Magnetic moments of Gd3Rh9Sn3Si2 (P-62m)

The starting structure is that of Ho3Rh9Sn3Si2 (P-62m), with Ho replaced by Gd.

Method
VASP relaxed the atoms and the lattice in PBE+U, with PBE PAW potentials (Si, Rh_pv, Sn_d, Gd), a 520 eV cutoff, Gaussian smearing of 0.1 eV, U = 6 eV on Gd f and 3×3×8 k-points along the computed cell's own vectors. The spins are collinear and spin–orbit coupling is left out, so no moment has an orbital part. An atom's moment is the part within a sphere round it, so the atoms' moments needn't add up to the cell's. In a test, a search of spin orders like the one below ended with antiparallel spins for three in four known antiferromagnets, and with parallel ones for seven in eight ferromagnets.

Computing times, on virtual CPUs of a shared server
Method | k-points | Work | Runs | Total CPU time
PBE+U (VASP) | 3×3×8 | 1 cell of 17 atoms, relaxed | 4 | 8.2 h
A total includes any relaxation, mostly from another method's geometry, and further runs for band edges, spin states, other properties or references, whose cells and meshes can differ.

The PBE+U formation energy is against the pure elements, each relaxed by the same method, and has no fitted corrections. In a test on known compounds, such values lay typically 0.05 eV per atom from measured enthalpies, and over 0.18 in one case of ten. It doesn't show whether the crystal is stable against other compounds.

Results
Property | Method and value
Net spin moment of the 17-atom cell | PBE+U gives 21.23 μB
Formation energy | PBE+U gives −0.830 eV/atom
Volume | PBE+U gives 17.46 Å³ per atom

In PBE+U the state given has parallel spins, and no gap or one of under 0.1 eV. Its spins started with sizes of 7 μB on Gd. The crystal was first relaxed from a start with parallel spins, and one other pattern of signs was then tried at that geometry. The first state is the one given. The other had antiparallel spins that don't cancel, with a net moment of 7.08 μB for this cell, and lay 4 meV per atom of Gd above it. So small a difference leaves the true order open. The relaxation kept the symmetry of the atoms and their starting spins. Any distortions of under 0.02 Å were then averaged out.

Structure
The crystal is hexagonal, P-62m (No. 189), with a = 9.853 Å, c = 3.529 Å. These and the sites are of the conventional cell, and the computed one has 17 atoms.

Element | Site | Position | Spin moment in PBE+U (μB)
Si | 2d | 1/3, 2/3, 1/2 | 0.00
Rh | 6j | 0.2976, 0.4830, 0 | −0.04
Rh | 3f | 0, 0.1626, 0 | −0.06
Sn | 3g | 0, 0.7591, 1/2 | 0.00
Gd | 3g | 0, 0.3991, 1/2 | 6.91